Relaxed structures: BaSi2

One point defect at a time was put into BaSi2: Si vacancy (site 3 of 3); Ba vacancy (9-fold site); Si interstitial. The perfect cell has 24 atoms. Its lattice was held, and the atoms relaxed.

A neutral Si vacancy (site 3 of 3) in BaSi2 (Pnma), 24-atom cell, spin-polarized, relaxed in PBE (VASP):
23
Lattice="0 -6.7458 0 -9.0931 0 0 0 0 -11.5828" pbc="T T T"
Si -7.309 -5.059 -11.204
Ba -7.648 -1.686 -10.538
Si -3.75 -1.686 -10.486
Si -1.749 -2.899 -9.863
Si -1.749 -0.474 -9.863
Ba -4.49 -5.059 -9.296
Ba -8.975 -5.059 -8.062
Si -6.464 -2.862 -7.398
Si -6.464 -0.511 -7.398
Ba -3.239 -1.686 -6.895
Si -2.719 -5.059 -6.22
Si -6.274 -1.686 -5.357
Si -0.726 -5.059 -4.786
Ba -5.955 -5.059 -4.724
Si -2.728 -6.267 -4.136
Si -2.728 -3.852 -4.136
Ba -0.055 -1.686 -3.626
Ba -4.634 -1.686 -2.243
Si -7.316 -6.265 -1.707
Si -7.316 -3.854 -1.707
Ba -1.411 -5.059 -1.105
Si -5.324 -5.059 -1.035
Si -1.789 -1.686 -0.363

A neutral Ba vacancy (9-fold site) in BaSi2 (Pnma), 24-atom cell, spin-polarized, relaxed in PBE (VASP):
23
Lattice="0 -6.7458 0 -9.0931 0 0 0 0 -11.5828" pbc="T T T"
Si -7.272 -5.059 -11.258
Si -3.815 -1.686 -10.478
Ba -7.726 -1.686 -10.339
Si -1.81 -2.92 -9.875
Si -1.81 -0.453 -9.875
Ba -4.456 -5.059 -9.379
Si -6.287 -2.937 -7.452
Si -6.287 -0.435 -7.452
Ba -2.988 -1.686 -6.932
Si -8.246 -1.686 -6.843
Si -2.837 -5.059 -6.14
Si -6.149 -1.686 -5.434
Ba -6.152 -5.059 -4.779
Si -0.775 -5.059 -4.68
Si -2.779 -6.285 -4.092
Si -2.779 -3.834 -4.092
Ba -0.095 -1.686 -3.602
Ba -4.665 -1.686 -2.202
Si -7.332 -6.278 -1.736
Si -7.332 -3.84 -1.736
Si -5.313 -5.059 -1.222
Ba -1.445 -5.059 -1.046
Si -1.8 -1.686 -0.346

A neutral Si interstitial in BaSi2 (Pnma), 24-atom cell, relaxed in PBE (VASP):
25
Lattice="0 -6.7458 0 -9.0931 0 0 0 0 -11.5828" pbc="T T T"
Si -7.224 -5.009 -11.203
Si -3.811 -1.654 -10.521
Ba -7.697 -1.639 -10.447
Si -1.799 -2.847 -9.873
Si -1.818 -0.442 -9.905
Ba -4.456 -4.977 -9.339
Ba -8.927 -5.097 -8.261
Si -6.54 -2.752 -7.422
Si -6.235 -0.329 -7.406
Ba -3.215 -1.614 -6.921
Si -8.369 -1.276 -6.66
Si -2.768 -5.054 -6.246
Si -0.848 -3.523 -5.793
Si -6.376 -1.577 -5.329
Si -0.689 -5.709 -4.925
Ba -6.041 -4.986 -4.716
Si -2.638 -3.863 -4.155
Si -2.846 -6.316 -4.071
Ba -0.121 -1.631 -3.307
Ba -4.687 -1.651 -2.248
Si -7.315 -6.216 -1.69
Si -7.308 -3.801 -1.683
Si -5.298 -5.017 -1.117
Ba -1.396 -5.03 -1.022
Si -1.862 -1.665 -0.391
